Monoclinic RbKO2 from first principles

RbKO2 was derived from CsKO2 (C2/c) by replacing Cs by Rb.

Method
Structure relaxed by r2SCAN in our DFT code. Also run on that structure: the hybrid HSE06 (VASP). Relaxed separately: PBEsol (our DFT code) and the machine-learned potential MACE-MPA-0.

Computing times, on virtual CPUs of a shared AMD EPYC server
Method | k-points | One run
r2SCAN (our DFT code) | 5×5×4 | 42 s on 1 CPU
PBEsol (our DFT code) | 5×5×4 | 24 s on 1 CPU
SCAN+rVV10 (VASP) | 5×5×4 | not given
SCAN (VASP) | 5×5×4 | not given
r2SCANh (VASP) | 3×3×2 | not given
HSE06 (VASP) | 3×3×2 | not given
MACE-MPA-0 | n/a | under 1 s on 1 CPU
One run is the wall time to compute the 8-atom cell from scratch, at fixed geometry with those k-points, plus any analysis of its bands, orbitals and charges, which differs between methods.

Structure
The crystal is monoclinic (C2/c). Its primitive cell in extended XYZ format, in Å:
8
Lattice="3.4495 -3.5748 0.1541 3.4495 3.5748 0.1541 -0.768 0 6.6093" pbc="T T T"
O 1.359 1.176 2.943
O 4.772 -1.176 3.974
O 5.156 1.176 0.67
O 0.975 -1.176 6.248
K 2.874 0.639 5.111
K 3.258 -0.639 1.806
Rb 2.874 -2.881 5.111
Rb 3.258 2.881 1.806

Rb has 6 O at 2.75 to 2.83 Å; K has 6 O at 2.68 to 2.86 Å.

Stability
At 0 K, r2SCAN finds no imaginary vibration at the zone centre.

Properties
Property | Method and value
Band gap (eV) | r2SCAN gives 2.74, HSE06 gives 3.88, PBEsol gives 2.31
Formation energy (eV/atom) | r2SCAN gives −1.144, PBEsol gives −1.075, MACE-MPA-0 gives −1.138
Volume per atom (Å³) | r2SCAN gives 20.48, PBEsol gives 20.08, MACE-MPA-0 gives 21.84
Mean static permittivity | r2SCAN gives 6.1, PBEsol gives 6.7
Bulk modulus (GPa) | PBEsol gives 33, MACE-MPA-0 gives 29
Harmonic-mean electron mass (m_e) | r2SCAN gives 1.009, PBEsol gives 0.963
Mean electronic permittivity | r2SCAN gives 2.53, PBEsol gives 2.74
Shear modulus (GPa) | PBEsol gives 14, MACE-MPA-0 gives 11

In r2SCAN the valence edge is mainly O p.